MnCd2Zn5O8 (P3m1)

This crystal was derived from MgCd2Zn5O8 (P3m1; itself made from ZnO by substitution) by replacing Mg by Mn.

Method
The DFT code relaxed the cell in PBEsol, with the DFT code's soft PAW datasets, plane waves to 420 eV, Gaussian smearing of 0.1 eV. A copy was also relaxed with the machine-learned potential SevenNet-0.

Computing times, on virtual CPUs of a shared Intel Xeon (Granite Rapids) server
Method | k-points | One run
PBEsol | 11×11×2 | 1.9 min on 8 CPUs
SevenNet-0 | n/a | under 1 s on 1 CPU
One run is the wall time to compute the 16-atom cell from scratch, at fixed geometry with those k-points, plus any analysis of its bands, orbitals and charges, which differs between methods.

The density of states is a broadened average over interpolated bands, and can be 20% or more from the value at the Fermi level itself. PBEsol often misses the gap of magnetic compounds like this one. The formation energy's elemental references include antiferromagnetic fcc Mn. The spins were started parallel, and another order may lie lower.

Structure
Trigonal, P3m1 (No. 156), with a = 3.311 Å, c = 21.741 Å
O 1c (2/3, 1/3, 0.2132), 1b (1/3, 2/3, 0.0944), 1c (2/3, 1/3, 0.4490), 1b (1/3, 2/3, 0.3317), 1c (2/3, 1/3, 0.7405), 1b (1/3, 2/3, 0.5934), 1c (2/3, 1/3, 0.9740), 1b (1/3, 2/3, 0.8575)
Mn 1b (1/3, 2/3, 0.0024)
Zn 1c (2/3, 1/3, 0.1239), 1c (2/3, 1/3, 0.3603), 1b (1/3, 2/3, 0.2422), 1c (2/3, 1/3, 0.8811), 1b (1/3, 2/3, 0.7651)
Cd 1c (2/3, 1/3, 0.6380), 1b (1/3, 2/3, 0.4939)

Properties
Property | PBEsol | SevenNet-0
Formation energy (eV/atom) | −1.291 | n/a
Spin moment per atom (μB) | 0.30 | n/a
Volume per atom (Å³) | 12.90 | 13.71
Density of states within 0.4 eV of E_F (states/eV per atom) | 0.06 | n/a

It has no band gap in PBEsol.